Hexagonal SiMoN2 from first principles

SiMoN2 was derived from CrMoN2 (P63/mmc; itself made from MoN by substitution) by replacing Cr by Si.

PBEsol: plane-wave DFT (VASP), gave the structure
SevenNet-0: machine-learned potential, relaxed for itself
r2SCAN: meta-GGA DFT (VASP), relaxed for itself

Computing times, on virtual CPUs of a shared server
Method | k-points | One run
PBEsol (VASP) | 16×16×4 | 82 s on 1 CPU
r2SCAN (VASP) | 16×16×4 | 2.2 min on 2 CPUs
SevenNet-0 | n/a | under 1 s on 1 CPU
One run is the wall time to compute the 8-atom cell from scratch, at fixed geometry with those k-points, plus any analysis of its bands, orbitals and charges, which differs between methods.

A machine-learned potential finds that this structure, once disturbed, distorts and gains at least 345 meV per atom. The density of states is a broadened average over interpolated bands, and can be 20% or more from the value at the Fermi level itself.

The crystal is hexagonal (P63/mmc). Its primitive cell in POSCAR format:
SiMoN2
1.0
1.3592 -2.3542 0
1.3592 2.3542 0
0 0 11.1108
N Si Mo
4 2 2
Direct
0.3333 0.6667 0.3585
0.6667 0.3333 0.6415
0.6667 0.3333 0.8585
0.3333 0.6667 0.1415
0 0 0.25
0 0 0.75
0 0 0.5
0 0 0

Formation energy (eV/atom): PBEsol gives −0.243, SevenNet-0 gives −0.136, r2SCAN gives −0.085
Volume per atom (Å³): PBEsol gives 8.89, SevenNet-0 gives 9.30, r2SCAN gives 8.99
Density of states within 0.4 eV of E_F (states/eV per atom): PBEsol gives 0.29, r2SCAN gives 0.27

It has no band gap in PBEsol, and the states at the Fermi level are mainly Mo d.

At 0 K, SevenNet-0 finds it unstable, with imaginary vibration at the zone centre (down to 441i cm⁻¹).